Computed properties of Cd2Al3InSe8 (C2)

Cd2Al3InSe8 was derived from HgIn2Se4 (I-4) by replacing 75% of the In by Al in an ordered pattern, then replacing Hg by Cd.

Method
PBEsol: plane-wave DFT (VASP), gave the structure
HSE06@PBE: hybrid DFT (GPAW), at the PBEsol geometry
PET-MAD-S 1.6: machine-learned potential, relaxed for itself

Computing times, on virtual CPUs of a shared server
Method | k-points | One run
PBEsol (VASP) | 4×4×3 | not given
mBJ (VASP) | 4×4×3 | not given
HSE06@PBE (GPAW) | 2×2×2 | 67 s on 4 CPUs
PET-MAD-S 1.6 | n/a | under 1 s on 1 CPU
One run is the wall time to compute the 14-atom cell from scratch, at fixed geometry with those k-points, plus any analysis of its bands, orbitals and charges, which differs between methods.

Structure
The crystal is monoclinic (C2). Its primitive cell in POSCAR format:
Cd2Al3InSe8
1.0
2.8663 -2.8674 -5.5101
2.8663 -2.8674 5.5101
-5.7371 -5.7392 0
Se In Al Cd
8 1 3 2
Direct
0.6346 0.9037 0.5044
0.13 0.4038 0.0288
0.6033 0.3438 0.7678
0.1349 0.8521 0.2683
0.1562 0.8967 0.7322
0.6479 0.3651 0.2317
0.5963 0.8654 0.9956
0.0962 0.37 0.4712
0.9982 0.5018 0.75
0.5023 0.9977 0.25
0.4957 0.4956 0.0049
0.0044 0.0043 0.4951
0.0013 0.0012 0.0045
0.4988 0.4987 0.4955

Properties
Method | Band gap (eV) | Formation energy (eV/atom) | Volume per atom (Å³) | Bulk modulus (GPa)
PBEsol | 1.65 | −0.710 | 25.90 | n/a
HSE06@PBE | 2.57 | n/a | n/a | n/a
PET-MAD-S 1.6 | n/a | −0.916 | 26.70 | 36

In PBEsol the gap is direct; the valence edge is mainly Se p; the conduction edge is mainly Se s and Se p.

Stability
At 0 K, PET-MAD-S 1.6 finds no imaginary vibration in a supercell of 56 atoms.